BaTe3 (C2/m)

BaTe3 was built from BaSe3 (C2/m) by replacing Se by Te.

Method
We optimised the atoms and lattice with plane-wave r2SCAN in VASP, keeping the symmetry. For comparison we relaxed it with PBEsol (Quantum ESPRESSO), the machine-learned potential PET-OMat-S and r2SCAN+D3(BJ) (GPAW).

Computing times, on virtual CPUs of a shared Intel Xeon server
Method | k-points | One run
r2SCAN (VASP) | 6×6×6 | not given
r2SCAN (GPAW) | 6×6×6 | 2 min on 2 CPUs
PBEsol (Quantum ESPRESSO) | 6×6×6 | not given
r2SCAN+D3(BJ) (GPAW) | 6×6×6 | 3.5 min on 2 CPUs
mBEEF (VASP) | 6×6×6 | not given
HSE06 (VASP) | 4×4×4 | not given
PET-OMat-S | n/a | under 1 s on 1 CPU
One run is the wall time to compute the 4-atom cell from scratch, at fixed geometry with those k-points, plus any analysis of its bands, orbitals and charges, which differs between methods. Semilocal runs correct the energies, forces and stresses of HSE06 (VASP) for a coarse k-mesh, and a single run's time leaves them out.

Structure
The crystal is monoclinic (C2/m). Its primitive cell in JSON:
{"lattice_angstrom": [[5.7865, -2.8475, -0.0105], [5.7865, 2.8475, -0.0105], [-0.91, 0.0, 4.602]], "species": ["Te", "Te", "Te", "Ba"], "fractional": [[0.5, 0.5, 0.5], [0.2503, 0.2503, 0.5956], [0.7497, 0.7497, 0.4044], [0.0, 0.0, 0.0]]}

Ba has 8 Te at 3.61 to 3.76 Å.

Properties
Method | Formation energy (eV/atom) | Volume per atom (Å³) | Highest TO phonon at Γ (cm⁻¹)
r2SCAN | −1.002 | 37.90 | n/a
PBEsol | −0.838 | 35.68 | 127
PET-OMat-S | −0.862 | 38.71 | 117
r2SCAN+D3(BJ) | n/a | 36.86 | n/a

It has no band gap in r2SCAN. It has none in HSE06 either.

Experiment
A sample of this composition has been made, with a cell that fits P-421m (Cordier et al., 1984).

Stability
At 0 K, PBEsol finds it unstable against strain, though local-orbital LDA in the program SIESTA finds no imaginary vibration at the zone centre.